Relaxed structures: Bi2TiWO8

A uniaxial stress strained Bi2TiWO8 along [010]. Positive strain is tensile. Indices refer to the conventional cell of the ordered crystal (C2). The atoms and the rest of the lattice relaxed, so that the only stress is the imposed one.

Bi2TiWO8 (C2), -1.2% uniaxial strain along [010], relaxed in PBE (VASP):
{"group": "C2", "cell": {"a": 7.105, "b": 11.314, "c": 5.046, "beta": 128.69}, "sites": [["Bi", "2a", 0, 0.3982, 0], ["Bi", "2b", 0, 0.1226, 0.5], ["O", "4c", 0.1432, 0.9504, 0.9136], ["O", "4c", 0.1507, 0.5445, 0.4054], ["O", "4c", 0.2123, 0.7165, 0.9466], ["O", "4c", 0.2395, 0.786, 0.4524], ["Ti", "2b", 0, 0.6475, 0.5], ["W", "2a", 0, 0.8367, 0]]}

Bi2TiWO8 (C2), +1.2% uniaxial strain along [010], relaxed in PBE (VASP):
{"group": "C2", "cell": {"a": 7.132, "b": 11.589, "c": 5.05, "beta": 129.57}, "sites": [["Bi", "2a", 0, 0.4003, 0], ["Bi", "2b", 0, 0.1283, 0.5], ["O", "4c", 0.1427, 0.9463, 0.9134], ["O", "4c", 0.1528, 0.5458, 0.4069], ["O", "4c", 0.2114, 0.7159, 0.9414], ["O", "4c", 0.2491, 0.7868, 0.4542], ["Ti", "2b", 0, 0.6442, 0.5], ["W", "2a", 0, 0.8376, 0]]}

Bi2TiWO8 (C2), +2.4% uniaxial strain along [010], relaxed in PBE (VASP):
{"group": "C2", "cell": {"a": 7.147, "b": 11.726, "c": 5.051, "beta": 129.93}, "sites": [["Bi", "2a", 0, 0.4019, 0], ["Bi", "2b", 0, 0.1311, 0.5], ["O", "4c", 0.1423, 0.9442, 0.9131], ["O", "4c", 0.1538, 0.5464, 0.4078], ["O", "4c", 0.2102, 0.7154, 0.9389], ["O", "4c", 0.2466, 0.2873, 0.5446], ["Ti", "2b", 0, 0.6427, 0.5], ["W", "2a", 0, 0.8376, 0]]}

Bi2TiWO8 (C2), +2.4% uniaxial strain along [010], other dimensions held, relaxed in PBE (VASP):
{"group": "C2", "cell": {"a": 7.118, "b": 11.726, "c": 5.048, "beta": 129.15}, "sites": [["Bi", "2a", 0, 0.4034, 0], ["Bi", "2b", 0, 0.1315, 0.5], ["O", "4c", 0.1423, 0.944, 0.9132], ["O", "4c", 0.1527, 0.5466, 0.4061], ["O", "4c", 0.2095, 0.7146, 0.9398], ["O", "4c", 0.2498, 0.7871, 0.4536], ["Ti", "2b", 0, 0.6443, 0.5], ["W", "2a", 0, 0.8363, 0]]}
